Cubic FeNi2Si from first principles

The starting structure is that of Co2FeSi (Fm-3m), with Co replaced by Ni.

How was it computed?
Quantum ESPRESSO relaxed the cell in PBEsol, with GBRV 1.5 ultrasoft PBEsol pseudopotentials, cutoffs of 45 Ry for the orbitals and 360 Ry for the density, and Gaussian smearing of 0.1 eV. That geometry also served for LAK (VASP). A copy was also relaxed with the machine-learned potential SevenNet-l3i5.

Computing times, on virtual CPUs of a shared server
Method | k-points | One run
PBEsol (Quantum ESPRESSO) | 12×12×12 | 1.9 min on 2 CPUs
LAK (VASP) | 12×12×12 | not given
SevenNet-l3i5 | n/a | 1.4 s on 1 CPU
One run is the wall time to compute the 4-atom cell from scratch, at fixed geometry with those k-points, plus any analysis of its bands, orbitals and charges, which differs between methods.

A machine-learned potential finds that this structure, once disturbed, distorts and gains at least 36 meV per atom. The density of states is a broadened average over interpolated bands, and can be 20% or more from the value at the Fermi level itself. Bulk FeNi2Si was computed with parallel spins. At its relaxed geometry under PBEsol, the lower of two antiparallel starts ends about 45 meV per magnetic atom higher, and no other order was tried.

Where are the atoms?
data_FeNi2Si
_symmetry_space_group_name_H-M 'Fm-3m'
_symmetry_Int_Tables_number 225
_cell_length_a 5.576
_cell_length_b 5.576
_cell_length_c 5.576
_cell_angle_alpha 90
_cell_angle_beta 90
_cell_angle_gamma 90
loop_
_atom_site_label
_atom_site_fract_x
_atom_site_fract_y
_atom_site_fract_z
Si1 0 0 0.5
Fe1 0 0 0
Ni1 0.25 0.25 0.25

What does the calculation predict?
Formation energy (eV/atom): PBEsol gives −0.320, SevenNet-l3i5 gives −0.323
Spin moment per atom (μB): PBEsol gives 0.77, LAK gives 0.90
Volume per atom (Å³): PBEsol gives 10.84, SevenNet-l3i5 gives 11.48
Density of states at E_F (states/eV per atom): PBEsol gives 0.83, LAK gives 0.52

It has no band gap in PBEsol, and the states at the Fermi level are mainly Fe d and Ni d.

What has been measured?
The measured lattice constant a is 5.563 Å (Galdun et al., 2017), while PBEsol gives 5.576 Å. The measured volume per atom is 10.76 Å³ (Galdun et al., 2017), while PBEsol gives 10.84 Å³.

What is known of its stability?
At 0 K, SevenNet-l3i5 finds it unstable against strain.